Relaxed structures: BaZrO3

In BaZrO3, one Zr atom in 8 was replaced by Sc, V or In. All runs used one cell of 40 atoms, in which the atoms and the lattice relaxed.

Sc substituting for Zr in BaZrO3 (Pm-3m), 1 in 8, spin-polarized, relaxed in PBEsol (VASP):
{"group": "Pm-3m", "cell": {"a": 8.362}, "sites": [["Ba", "8g", 0.2467, 0.2467, 0.2467], ["O", "6e", 0, 0, 0.2517], ["O", "6f", 0.2498, 0.5, 0.5], ["O", "12h", 0, 0.2504, 0.5], ["Sc", "1a", 0, 0, 0], ["Zr", "1b", 0.5, 0.5, 0.5], ["Zr", "3c", 0, 0.5, 0.5], ["Zr", "3d", 0, 0, 0.5]]}

V substituting for Zr in BaZrO3 (Pm-3m), 1 in 8, spin-polarized, relaxed in PBEsol (VASP):
{"group": "P4mm", "cell": {"a": 8.306, "c": 8.316}, "sites": [["Ba", "4d", 0.2478, 0.2478, 0.7583], ["Ba", "4d", 0.248, 0.248, 0.2479], ["O", "1a", 0, 0, 0.2256], ["O", "1a", 0, 0, 0.757], ["O", "1b", 0.5, 0.5, 0.2495], ["O", "1b", 0.5, 0.5, 0.7507], ["O", "2c", 0, 0.5, 0.2478], ["O", "2c", 0, 0.5, 0.7491], ["O", "4e", 0, 0.2422, 0.997], ["O", "4e", 0, 0.2477, 0.4914], ["O", "4f", 0.2492, 0.5, 0.4989], ["O", "4f", 0.2496, 0.5, 0.9984], ["V", "1a", 0, 0, 0.0123], ["Zr", "1a", 0, 0, 0.5144], ["Zr", "1b", 0.5, 0.5, 0.001], ["Zr", "1b", 0.5, 0.5, 0.5014], ["Zr", "2c", 0, 0.5, 0.0002], ["Zr", "2c", 0, 0.5, 0.4996]]}

In substituting for Zr in BaZrO3 (Pm-3m), 1 in 8, relaxed in PBEsol (VASP):
40
Lattice="8.365 -0.0001 0.0013 -0.0001 8.3649 0.0009 0.0013 0.0009 8.3934" pbc="T T T"
Ba 2.067 2.074 0.008
Ba 6.291 2.071 0.008
Ba 2.07 6.297 0.008
Ba 6.293 6.295 0.008
Zr 4.18 0.002 2.087
In 8.363 0.002 2.088
O 6.222 0.187 2.097
O 0.183 2.143 2.101
O 4.005 2.1 2.073
O 6.265 4.009 2.078
Zr 4.18 4.185 2.088
Zr 8.363 4.185 2.088
O 2.096 4.361 2.097
O 8.178 6.226 2.074
O 4.356 6.269 2.102
O 2.139 8.182 2.078
O 4.171 0.017 4.192
Ba 2.068 2.074 4.167
Ba 6.291 2.072 4.167
O 4.19 4.17 4.186
O 8.354 4.199 4.193
Ba 2.07 6.299 4.167
Ba 6.294 6.296 4.167
O 0.008 8.353 4.235
Zr 4.181 0.003 6.284
Zr 8.364 0.003 6.284
O 2.097 0.182 6.293
O 4.366 2.094 6.299
O 8.184 2.101 6.271
O 2.09 4 6.275
Zr 4.181 4.185 6.284
Zr 8.364 4.185 6.285
O 6.272 4.37 6.294
O 0.178 6.269 6.298
O 3.996 6.276 6.27
O 6.265 8.188 6.276
O 8.354 0.017 8.333
O 0.008 4.172 8.375
O 4.172 4.2 8.383
O 4.191 8.354 8.376

In substituting for Zr in BaZrO3 (Pm-3m), 1 in 8, relaxed in r2SCAN+rVV10 (VASP):
40
Lattice="8.4021 0 -0.0001 0 8.4021 0 -0.0001 0 8.4064" pbc="T T T"
Ba 2.076 2.081 0.01
Ba 6.321 2.08 0.01
Ba 2.077 6.326 0.01
Ba 6.322 6.325 0.01
Zr 4.199 0.002 2.09
In 8.4 0.002 2.09
O 6.254 0.067 2.089
O 0.063 2.148 2.087
O 4.136 2.109 2.093
O 6.293 4.14 2.091
Zr 4.199 4.203 2.09
Zr 8.4 4.203 2.09
O 2.104 4.266 2.088
O 4.262 6.297 2.086
O 8.335 6.258 2.092
O 2.144 8.339 2.091
O 8.399 0.004 4.237
Ba 2.076 2.081 4.17
Ba 6.321 2.08 4.17
O -0.001 4.201 4.198
O 4.197 4.207 4.191
Ba 2.076 6.326 4.169
Ba 6.322 6.325 4.169
O 4.2 8.401 4.198
Zr 4.199 0.002 6.293
Zr 8.4 0.002 6.293
O 2.104 0.07 6.292
O 4.269 2.102 6.289
O 8.332 2.109 6.295
O 2.098 4.133 6.294
Zr 4.199 4.203 6.293
Zr 8.4 4.203 6.293
O 6.299 4.273 6.291
O 0.065 6.297 6.291
O 4.128 6.304 6.296
O 6.293 8.337 6.294
O 8.401 0 8.349
O 4.198 0.005 8.388
O 4.2 4.2 8.395
O 8.398 4.205 8.388
